Relaxed structures: Sc2InAlO6

In Sc2InAlO6, every In atom was replaced by Ga, Y, Lu or Bi. Each began in the structure of Sc2InAlO6, and the atoms and the lattice relaxed within its symmetry.

Sc2InAlO6 (R3), relaxed in LDA (VASP):
{"group": "R3", "cell": {"a": 5.174, "c": 13.865}, "sites": [["Al", "3a", 0, 0, 0.348], ["In", "3a", 0, 0, 0.1347], ["O", "9b", 0.0508, 0.683, 0.924], ["O", "9b", 0.0511, 0.3394, 0.4155], ["Sc", "3a", 0, 0, 0.6428], ["Sc", "3a", 0, 0, 0.8559]]}

Sc2InAlO6 (R3), relaxed in r2SCAN (VASP):
{"group": "R3", "cell": {"a": 5.229, "c": 14.029}, "sites": [["Al", "3a", 0, 0, 0.652], ["In", "3a", 0, 0, 0.8649], ["O", "9b", 0.0039, 0.3823, 0.9181], ["O", "9b", 0.0162, 0.7182, 0.7427], ["Sc", "3a", 0, 0, 0.1439], ["Sc", "3a", 0, 0, 0.3567]]}

Sc2InAlO6 (R3), relaxed in RPBE (SIESTA):
{"group": "R3", "cell": {"a": 5.315, "c": 14.245}, "sites": [["Al", "3a", 0, 0, 0.6524], ["In", "3a", 0, 0, 0.867], ["O", "9b", 0.0065, 0.3875, 0.9181], ["O", "9b", 0.017, 0.7165, 0.7423], ["Sc", "3a", 0, 0, 0.1425], ["Sc", "3a", 0, 0, 0.3572]]}

Sc2GaAlO6 (R3), relaxed in LDA (VASP):
{"group": "R3", "cell": {"a": 5.066, "c": 13.62}, "sites": [["Al", "3a", 0, 0, 0.3503], ["Ga", "3a", 0, 0, 0.1419], ["O", "9b", 0.0186, 0.3389, 0.4164], ["O", "9b", 0.052, 0.673, 0.9199], ["Sc", "3a", 0, 0, 0.6432], ["Sc", "3a", 0, 0, 0.8557]]}

Sc2GaAlO6 (R3), relaxed in r2SCAN (VASP):
{"group": "R3", "cell": {"a": 5.118, "c": 13.765}, "sites": [["Al", "3a", 0, 0, 0.65], ["Ga", "3a", 0, 0, 0.8577], ["O", "9b", 0.0032, 0.3503, 0.9171], ["O", "9b", 0.0064, 0.7194, 0.7467], ["Sc", "3a", 0, 0, 0.1443], ["Sc", "3a", 0, 0, 0.3567]]}

Sc2GaAlO6 (R3), relaxed in RPBE (SIESTA):
{"group": "R3", "cell": {"a": 5.205, "c": 13.979}, "sites": [["Al", "3a", 0, 0, 0.3496], ["Ga", "3a", 0, 0, 0.1395], ["O", "9b", 0.0226, 0.3391, 0.4164], ["O", "9b", 0.0509, 0.6745, 0.9208], ["Sc", "3a", 0, 0, 0.6422], ["Sc", "3a", 0, 0, 0.8569]]}

Sc2YAlO6 (R3), relaxed in LDA (VASP):
{"group": "R3", "cell": {"a": 5.248, "c": 13.655}, "sites": [["Al", "3a", 0, 0, 0.6516], ["O", "9b", 0.0065, 0.4053, 0.9162], ["O", "9b", 0.0221, 0.7211, 0.7413], ["Sc", "3a", 0, 0, 0.1434], ["Sc", "3a", 0, 0, 0.3583], ["Y", "3a", 0, 0, 0.874]]}

Sc2YAlO6 (R3), relaxed in r2SCAN (VASP):
{"group": "R3", "cell": {"a": 5.303, "c": 13.882}, "sites": [["Al", "3a", 0, 0, 0.3481], ["O", "9b", 0.0549, 0.6895, 0.9255], ["O", "9b", 0.0702, 0.3379, 0.4165], ["Sc", "3a", 0, 0, 0.6425], ["Sc", "3a", 0, 0, 0.8566], ["Y", "3a", 0, 0, 0.1266]]}

Sc2YAlO6 (R3), relaxed in RPBE (SIESTA):
{"group": "R3", "cell": {"a": 5.373, "c": 14.098}, "sites": [["Al", "3a", 0, 0, 0.6519], ["O", "9b", 0.0069, 0.4029, 0.9169], ["O", "9b", 0.0223, 0.7197, 0.7414], ["Sc", "3a", 0, 0, 0.1423], ["Sc", "3a", 0, 0, 0.3574], ["Y", "3a", 0, 0, 0.8735]]}

Sc2LuAlO6 (R3), relaxed in LDA (VASP):
{"group": "R3", "cell": {"a": 5.219, "c": 13.701}, "sites": [["Al", "3a", 0, 0, 0.3489], ["Lu", "3a", 0, 0, 0.1312], ["O", "9b", 0.0534, 0.6853, 0.924], ["O", "9b", 0.0616, 0.34, 0.4164], ["Sc", "3a", 0, 0, 0.6422], ["Sc", "3a", 0, 0, 0.8564]]}

Sc2LuAlO6 (R3), relaxed in r2SCAN (VASP):
{"group": "R3", "cell": {"a": 5.276, "c": 13.914}, "sites": [["Al", "3a", 0, 0, 0.6513], ["Lu", "3a", 0, 0, 0.8682], ["O", "9b", 0.0045, 0.3938, 0.9174], ["O", "9b", 0.0193, 0.7206, 0.7425], ["Sc", "3a", 0, 0, 0.1436], ["Sc", "3a", 0, 0, 0.3571]]}

Sc2LuAlO6 (R3), relaxed in RPBE (SIESTA):
{"group": "R3", "cell": {"a": 5.349, "c": 14.113}, "sites": [["Al", "3a", 0, 0, 0.6512], ["Lu", "3a", 0, 0, 0.8691], ["O", "9b", 0.0069, 0.3946, 0.9174], ["O", "9b", 0.0193, 0.7191, 0.7426], ["Sc", "3a", 0, 0, 0.1425], ["Sc", "3a", 0, 0, 0.3572]]}

Sc2BiAlO6 (R3), relaxed in LDA (VASP) (doubtful):
{"group": "R3", "cell": {"a": 5.303, "c": 13.789}, "sites": [["Al", "3a", 0, 0, 0.6519], ["Bi", "3a", 0, 0, 0.8755], ["O", "9b", 0.0071, 0.4284, 0.9164], ["O", "9b", 0.0234, 0.722, 0.7411], ["Sc", "3a", 0, 0, 0.1433], ["Sc", "3a", 0, 0, 0.357]]}

Sc2BiAlO6 (R3), relaxed in r2SCAN (VASP):
{"group": "R3", "cell": {"a": 5.361, "c": 13.991}, "sites": [["Al", "3a", 0, 0, 0.3484], ["Bi", "3a", 0, 0, 0.1263], ["O", "9b", 0.0566, 0.6908, 0.9254], ["O", "9b", 0.0929, 0.3386, 0.4163], ["Sc", "3a", 0, 0, 0.6437], ["Sc", "3a", 0, 0, 0.8565]]}

Sc2BiAlO6 (R3), relaxed in RPBE (SIESTA):
{"group": "R3", "cell": {"a": 5.44, "c": 14.268}, "sites": [["Al", "3a", 0, 0, 0.6525], ["Bi", "3a", 0, 0, 0.8748], ["O", "9b", 0.0077, 0.429, 0.9175], ["O", "9b", 0.0259, 0.7208, 0.7407], ["Sc", "3a", 0, 0, 0.1426], ["Sc", "3a", 0, 0, 0.3557]]}

Sc2BiAlO6 (R3), held on the lattice of Sc2InAlO6, relaxed in LDA (VASP):
{"group": "R3", "cell": {"a": 5.173, "c": 13.857}, "sites": [["Al", "3a", 0, 0, 0.6533], ["Bi", "3a", 0, 0, 0.8772], ["O", "9b", 0.005, 0.4317, 0.9159], ["O", "9b", 0.0241, 0.7218, 0.7405], ["Sc", "3a", 0, 0, 0.1437], ["Sc", "3a", 0, 0, 0.3565]]}

Sc2BiAlO6 (R3), held on the lattice of Sc2InAlO6, relaxed in r2SCAN (VASP):
{"group": "R3", "cell": {"a": 5.228, "c": 14.031}, "sites": [["Al", "3a", 0, 0, 0.6531], ["Bi", "3a", 0, 0, 0.8759], ["O", "9b", 0.0034, 0.4287, 0.9164], ["O", "9b", 0.0249, 0.7229, 0.7405], ["Sc", "3a", 0, 0, 0.1439], ["Sc", "3a", 0, 0, 0.3562]]}

Sc2BiAlO6 (R3), held on the lattice of Sc2InAlO6, relaxed in RPBE (SIESTA):
{"group": "R3", "cell": {"a": 5.315, "c": 14.246}, "sites": [["Al", "3a", 0, 0, 0.3464], ["Bi", "3a", 0, 0, 0.1228], ["O", "9b", 0.0542, 0.693, 0.9266], ["O", "9b", 0.0992, 0.339, 0.4167], ["Sc", "3a", 0, 0, 0.6439], ["Sc", "3a", 0, 0, 0.8569]]}
